Relaxed structures: In2TeS

Films of In2TeS with (100) faces were cut to different thicknesses. Each has the bulk's composition, and bare surfaces. Indices refer to the conventional cell of the ordered crystal (Pmn21). The in-plane lattice was held at the bulk's, and all atoms relaxed.

The (100) surface of In2TeS (Pmn21), 4.3 Å film, relaxed in PBE (GPAW):
8
Lattice="5.2349 0 0 0 11.0993 0 0 0 15.1274" pbc="T T F"
Te 1.315 7.62 5.705
S 1.292 3.462 6.727
In 3.888 6.949 7.036
In 4.167 4.168 7.552
In 1.068 9.718 7.575
In 1.347 1.399 8.092
S 3.943 9.012 8.401
Te 3.92 2.07 9.422

The (100) surface of In2TeS (Pmn21), 6.4 Å film, relaxed in PBE (GPAW):
12
Lattice="5.2349 0 0 0 11.0993 0 0 0 17.2549" pbc="T T F"
Te 3.265 8.318 5.912
S 0.283 3.698 6.518
In 0.662 9.582 6.535
In 0.4 1.324 6.866
Te 3.07 1.43 8.627
In 4.181 4.208 8.627
In 3.325 7.025 8.627
S 0.693 8.087 8.627
In 0.4 1.324 10.389
S 0.283 3.698 10.737
In 0.662 9.582 10.72
Te 3.265 8.318 11.343

The (100) surface of In2TeS (Pmn21), 8.5 Å film, relaxed in PBE (GPAW):
16
Lattice="5.2349 0 0 0 11.0993 0 0 0 19.3823" pbc="T T F"
Te 1.896 7.414 5.954
S 0.837 3.693 6.419
In 0.893 9.69 7.071
In 1.158 1.416 7.163
In 3.403 6.883 8.281
In 4.712 4.337 8.401
Te 3.597 1.686 8.75
S 4.301 9.279 8.771
S 0.934 3.729 10.611
Te 1.638 7.236 10.633
In 0.523 9.887 10.981
In 1.832 1.333 11.101
In 4.077 6.965 12.22
In 4.341 4.14 12.312
S 4.398 9.243 12.964
Te 3.339 1.865 13.428
